Orthorhombic AlSnCu from first principles

This crystal was derived from Al2Cu (I4/mcm) by replacing 50% of the Al by Sn in an ordered pattern.

Structure relaxed by r2SCAN in our DFT code. Relaxed separately: the hybrid HSE06 (our DFT code), PBEsol (our DFT code) and the machine-learned potential PET-OMat-S.

Computing times, on virtual CPUs of a shared AMD EPYC server
Method | k-points | One run
r2SCAN (our DFT code) | 10×10×10 | 2 min on 1 CPU
PBEsol (our DFT code) | 10×10×10 | 75 s on 1 CPU
OFR2 (VASP) | 10×10×10 | not given
r2SCAN+SOC (our DFT code) | 10×10×10 | 2.1 min on 2 CPUs
HSE06 (our DFT code) | 8×8×8 | 78 s on 6 CPUs
PET-OMat-S | n/a | under 1 s on 1 CPU
One run is the wall time to compute the 6-atom cell from scratch, at fixed geometry with those k-points, plus any analysis of its bands, orbitals and charges, which differs between methods.

HSE06 tends to make a metal's bands too wide and its moments too large, so a GGA is often nearer to measurement. The density of states is a broadened average over interpolated bands, and can be 20% or more from the value at the Fermi level itself.

{"space_group": "Ima2 (No. 46)", "abc_angstrom": [5.221, 6.314, 6.284], "angles": [90, 90, 90], "sites": [["Sn", "4b", 0.25, 0.3462, 0.4044], ["Al", "4b", 0.25, 0.67, 0.0829], ["Cu", "4a", 0, 0, 0.2627]]}

At 0 K, r2SCAN finds no imaginary vibration at the zone centre. In r2SCAN it is unstable against its elements.

Property | r2SCAN | HSE06 | PBEsol | PET-OMat-S
Formation energy (eV/atom) | 0.057 | 0.006 | −0.045 | 0.012
Volume per atom (Å³) | 17.26 | 17.64 | 17.14 | 18.12
Bulk modulus (GPa) | n/a | 82 | 91 | 66
Density of states within 0.4 eV of E_F (states/eV per atom) | 0.30 | 0.27 | 0.33 | n/a
Shear modulus (GPa) | n/a | n/a | n/a | 24
Debye temperature from elasticity (K) | n/a | n/a | n/a | 247

It has no band gap in r2SCAN. It has none in HSE06 either.